Computed properties of HfTa2NbC4 (P2/m)

The starting structure is that of TaC (Fm-3m), with 1/4 of the Ta replaced by Nb and 1/4 of the Ta replaced by Hf in one ordered arrangement.

Method
The geometry is from r2SCAN (VASP, 520 eV cutoff) under symmetry constraints. Values from PBEsol (VASP) and the machine-learned potential MACE-MPA-0 follow a separate relaxation.

Computing times, on virtual CPUs of a shared Intel Xeon server
Method | k-points | One run
r2SCAN (VASP) | 7×12×7 | not given
r2SCAN (GPAW) | 7×12×7 | 3.1 min on 8 CPUs
PBEsol (VASP) | 7×12×7 | not given
TPSS (VASP) | 7×12×7 | not given
MACE-MPA-0 | n/a | under 1 s on 1 CPU
One run is the wall time to compute the 8-atom cell from scratch, at fixed geometry with those k-points, plus any analysis of its bands, orbitals and charges, which differs between methods.

The formation energy's elemental references include diamond-cubic C. The density of states is a broadened average over interpolated bands, and can be 20% or more from the value at the Fermi level itself.

Structure
data_HfTa2NbC4
_symmetry_space_group_name_H-M 'P2/m'
_symmetry_Int_Tables_number 10
_cell_length_a 5.524
_cell_length_b 3.184
_cell_length_c 5.525
_cell_angle_alpha 90
_cell_angle_beta 109.45
_cell_angle_gamma 90
loop_
_atom_site_label
_atom_site_fract_x
_atom_site_fract_y
_atom_site_fract_z
C1 0.243 0 0.746
C2 0.2446 0.5 0.2499
Nb1 0.5 0 0.5
Hf1 0.5 0.5 0
Ta1 0 0 0
Ta2 0 0.5 0.5

Properties
Property | r2SCAN | PBEsol | MACE-MPA-0
Formation energy (eV/atom) | −0.857 | −0.778 | −0.754
Volume per atom (Å³) | 11.45 | 11.24 | 11.52
Bulk modulus (GPa) | n/a | n/a | 344
Density of states at E_F (states/eV per atom) | 0.30 | 0.32 | n/a

It has no band gap in r2SCAN, and the states at the Fermi level are mainly Ta d and Nb d.

Stability
At 0 K, MACE-MPA-0 finds no imaginary vibration in a supercell of 16 atoms.